Relaxed structures: Sc2GaP

Biaxial strain was applied to Sc2GaP in the (001) plane. Positive strain is tensile. Indices refer to the conventional cell of the ordered crystal (Cmcm). The atoms and the rest of the lattice relaxed, so that the only stress is the imposed one.

Sc2GaP (Cmcm), relaxed in optPBE-vdW (VASP):
{"group": "Cmcm", "cell": {"a": 3.818, "b": 21.206, "c": 3.884}, "sites": [["Ga", "4c", 0, 0.4598, 0.75], ["P", "4c", 0, 0.1889, 0.75], ["Sc", "4c", 0, 0.069, 0.75], ["Sc", "4c", 0, 0.3122, 0.75]]}

Sc2GaP (Cmcm), relaxed in r2SCAN+D3(BJ) (our DFT code):
{"group": "Cmcm", "cell": {"a": 3.811, "b": 20.946, "c": 3.828}, "sites": [["Ga", "4c", 0, 0.461, 0.75], ["P", "4c", 0, 0.1887, 0.75], ["Sc", "4c", 0, 0.0682, 0.75], ["Sc", "4c", 0, 0.3127, 0.75]]}

Sc2GaP (Cmcm), relaxed in HSE06 (our DFT code):
{"group": "Cmcm", "cell": {"a": 3.889, "b": 20.905, "c": 3.833}, "sites": [["Ga", "4c", 0, 0.461, 0.25], ["P", "4c", 0, 0.1886, 0.25], ["Sc", "4c", 0, 0.067, 0.25], ["Sc", "4c", 0, 0.3129, 0.25]]}

Sc2GaP (Cmcm), relaxed in LDA (CP2K):
{"group": "Cmcm", "cell": {"a": 3.673, "b": 20.811, "c": 3.813}, "sites": [["Ga", "4c", 0, 0.4607, 0.75], ["P", "4c", 0, 0.1894, 0.75], ["Sc", "4c", 0, 0.0702, 0.75], ["Sc", "4c", 0, 0.3125, 0.75]]}

Sc2GaP (Cmcm), -1% biaxial strain in the (001) plane, relaxed in r2SCAN (our DFT code):
{"group": "Cmcm", "cell": {"a": 3.819, "b": 20.824, "c": 3.866}, "sites": [["Ga", "4c", 0, 0.4608, 0.75], ["P", "4c", 0, 0.1888, 0.75], ["Sc", "4c", 0, 0.0679, 0.75], ["Sc", "4c", 0, 0.313, 0.75]]}

Sc2GaP (Cmcm), -1% biaxial strain in the (001) plane, relaxed in PBEsol (our DFT code):
{"group": "Cmcm", "cell": {"a": 3.662, "b": 20.837, "c": 3.884}, "sites": [["Ga", "4c", 0, 0.4607, 0.75], ["P", "4c", 0, 0.1899, 0.75], ["Sc", "4c", 0, 0.0708, 0.75], ["Sc", "4c", 0, 0.3129, 0.75]]}

Sc2GaP (Cmcm), -1% biaxial strain in the (001) plane, relaxed in optPBE-vdW (VASP):
{"group": "Cmcm", "cell": {"a": 3.781, "b": 20.993, "c": 3.913}, "sites": [["Ga", "4c", 0, 0.4596, 0.75], ["P", "4c", 0, 0.1891, 0.75], ["Sc", "4c", 0, 0.0691, 0.75], ["Sc", "4c", 0, 0.3128, 0.75]]}

Sc2GaP (Cmcm), -1% biaxial strain in the (001) plane, relaxed in HSE06 (our DFT code):
{"group": "Cmcm", "cell": {"a": 3.85, "b": 20.697, "c": 3.857}, "sites": [["Ga", "4c", 0, 0.4608, 0.75], ["P", "4c", 0, 0.1888, 0.75], ["Sc", "4c", 0, 0.0671, 0.75], ["Sc", "4c", 0, 0.3135, 0.75]]}

Sc2GaP (Cmcm), -0.5% biaxial strain in the (001) plane, relaxed in r2SCAN (our DFT code):
{"group": "Cmcm", "cell": {"a": 3.838, "b": 20.929, "c": 3.853}, "sites": [["Ga", "4c", 0, 0.4611, 0.75], ["P", "4c", 0, 0.1886, 0.75], ["Sc", "4c", 0, 0.0678, 0.75], ["Sc", "4c", 0, 0.3127, 0.75]]}

Sc2GaP (Cmcm), -0.5% biaxial strain in the (001) plane, relaxed in PBEsol (our DFT code):
{"group": "Cmcm", "cell": {"a": 3.68, "b": 20.942, "c": 3.871}, "sites": [["Ga", "4c", 0, 0.4608, 0.75], ["P", "4c", 0, 0.1898, 0.75], ["Sc", "4c", 0, 0.0708, 0.75], ["Sc", "4c", 0, 0.3126, 0.75]]}

Sc2GaP (Cmcm), -0.5% biaxial strain in the (001) plane, relaxed in optPBE-vdW (VASP):
{"group": "Cmcm", "cell": {"a": 3.8, "b": 21.099, "c": 3.899}, "sites": [["Ga", "4c", 0, 0.4597, 0.75], ["P", "4c", 0, 0.189, 0.75], ["Sc", "4c", 0, 0.069, 0.75], ["Sc", "4c", 0, 0.3125, 0.75]]}

Sc2GaP (Cmcm), -0.5% biaxial strain in the (001) plane, relaxed in HSE06 (our DFT code):
{"group": "Cmcm", "cell": {"a": 3.869, "b": 20.802, "c": 3.845}, "sites": [["Ga", "4c", 0, 0.4609, 0.25], ["P", "4c", 0, 0.1887, 0.25], ["Sc", "4c", 0, 0.0671, 0.25], ["Sc", "4c", 0, 0.3132, 0.25]]}

Sc2GaP (Cmcm), +0.5% biaxial strain in the (001) plane, relaxed in r2SCAN (our DFT code):
{"group": "Cmcm", "cell": {"a": 3.877, "b": 21.14, "c": 3.823}, "sites": [["Ga", "4c", 0, 0.4613, 0.25], ["P", "4c", 0, 0.1884, 0.25], ["Sc", "4c", 0, 0.0676, 0.25], ["Sc", "4c", 0, 0.3121, 0.25]]}

Sc2GaP (Cmcm), +0.5% biaxial strain in the (001) plane, relaxed in PBEsol (our DFT code):
{"group": "Cmcm", "cell": {"a": 3.717, "b": 21.153, "c": 3.846}, "sites": [["Ga", "4c", 0, 0.4611, 0.75], ["P", "4c", 0, 0.1895, 0.75], ["Sc", "4c", 0, 0.0708, 0.75], ["Sc", "4c", 0, 0.3119, 0.75]]}

Sc2GaP (Cmcm), +0.5% biaxial strain in the (001) plane, relaxed in optPBE-vdW (VASP):
{"group": "Cmcm", "cell": {"a": 3.838, "b": 21.311, "c": 3.866}, "sites": [["Ga", "4c", 0, 0.4597, 0.75], ["P", "4c", 0, 0.1887, 0.75], ["Sc", "4c", 0, 0.069, 0.75], ["Sc", "4c", 0, 0.3119, 0.75]]}

Sc2GaP (Cmcm), +0.5% biaxial strain in the (001) plane, relaxed in HSE06 (our DFT code):
{"group": "Cmcm", "cell": {"a": 3.908, "b": 21.011, "c": 3.819}, "sites": [["Ga", "4c", 0, 0.4609, 0.25], ["P", "4c", 0, 0.1885, 0.25], ["Sc", "4c", 0, 0.0671, 0.25], ["Sc", "4c", 0, 0.3126, 0.25]]}

Sc2GaP (Cmcm), +1% biaxial strain in the (001) plane, relaxed in r2SCAN (our DFT code):
{"group": "Cmcm", "cell": {"a": 3.896, "b": 21.245, "c": 3.806}, "sites": [["Ga", "4c", 0, 0.4612, 0.25], ["P", "4c", 0, 0.1883, 0.25], ["Sc", "4c", 0, 0.0676, 0.25], ["Sc", "4c", 0, 0.3118, 0.25]]}

Sc2GaP (Cmcm), +1% biaxial strain in the (001) plane, relaxed in PBEsol (our DFT code):
{"group": "Cmcm", "cell": {"a": 3.736, "b": 21.258, "c": 3.833}, "sites": [["Ga", "4c", 0, 0.4612, 0.75], ["P", "4c", 0, 0.1894, 0.75], ["Sc", "4c", 0, 0.0708, 0.75], ["Sc", "4c", 0, 0.3116, 0.75]]}

Sc2GaP (Cmcm), +1% biaxial strain in the (001) plane, relaxed in optPBE-vdW (VASP):
{"group": "Cmcm", "cell": {"a": 3.857, "b": 21.417, "c": 3.847}, "sites": [["Ga", "4c", 0, 0.4597, 0.25], ["P", "4c", 0, 0.1886, 0.25], ["Sc", "4c", 0, 0.0689, 0.25], ["Sc", "4c", 0, 0.3116, 0.25]]}

Sc2GaP (Cmcm), +1% biaxial strain in the (001) plane, relaxed in r2SCAN+D3(BJ) (our DFT code):
{"group": "Cmcm", "cell": {"a": 3.857, "b": 21.144, "c": 3.791}, "sites": [["Ga", "4c", 0, 0.4611, 0.25], ["P", "4c", 0, 0.1885, 0.25], ["Sc", "4c", 0, 0.068, 0.25], ["Sc", "4c", 0, 0.3122, 0.25]]}

Sc2GaP (Cmcm), +1% biaxial strain in the (001) plane, relaxed in HSE06 (our DFT code):
{"group": "Cmcm", "cell": {"a": 3.928, "b": 21.115, "c": 3.802}, "sites": [["Ga", "4c", 0, 0.4607, 0.25], ["P", "4c", 0, 0.1885, 0.25], ["Sc", "4c", 0, 0.0672, 0.25], ["Sc", "4c", 0, 0.3123, 0.25]]}

Sc2GaP (Cmcm), +1% biaxial strain in the (001) plane, relaxed in LDA (CP2K):
{"group": "Cmcm", "cell": {"a": 3.71, "b": 21.019, "c": 3.785}, "sites": [["Ga", "4c", 0, 0.4608, 0.75], ["P", "4c", 0, 0.1892, 0.75], ["Sc", "4c", 0, 0.0702, 0.75], ["Sc", "4c", 0, 0.3119, 0.75]]}

Sc2GaP (Cmcm), +1% biaxial strain in the (001) plane, other dimensions held, relaxed in r2SCAN (our DFT code):
{"group": "Cmcm", "cell": {"a": 3.896, "b": 21.245, "c": 3.839}, "sites": [["Ga", "4c", 0, 0.4615, 0.25], ["P", "4c", 0, 0.1883, 0.25], ["Sc", "4c", 0, 0.0675, 0.25], ["Sc", "4c", 0, 0.3118, 0.25]]}

Sc2GaP (Cmcm), +1% biaxial strain in the (001) plane, other dimensions held, relaxed in PBEsol (our DFT code):
{"group": "Cmcm", "cell": {"a": 3.736, "b": 21.258, "c": 3.859}, "sites": [["Ga", "4c", 0, 0.4612, 0.75], ["P", "4c", 0, 0.1894, 0.75], ["Sc", "4c", 0, 0.0708, 0.75], ["Sc", "4c", 0, 0.3116, 0.75]]}

Sc2GaP (Cmcm), +1% biaxial strain in the (001) plane, other dimensions held, relaxed in optPBE-vdW (VASP):
{"group": "Cmcm", "cell": {"a": 3.857, "b": 21.417, "c": 3.883}, "sites": [["Ga", "4c", 0, 0.4599, 0.75], ["P", "4c", 0, 0.1886, 0.75], ["Sc", "4c", 0, 0.0689, 0.75], ["Sc", "4c", 0, 0.3116, 0.75]]}

Sc2GaP (Cmcm), +1% biaxial strain in the (001) plane, other dimensions held, relaxed in HSE06 (our DFT code):
{"group": "Cmcm", "cell": {"a": 3.928, "b": 21.115, "c": 3.834}, "sites": [["Ga", "4c", 0, 0.4611, 0.25], ["P", "4c", 0, 0.1884, 0.25], ["Sc", "4c", 0, 0.067, 0.25], ["Sc", "4c", 0, 0.3123, 0.25]]}
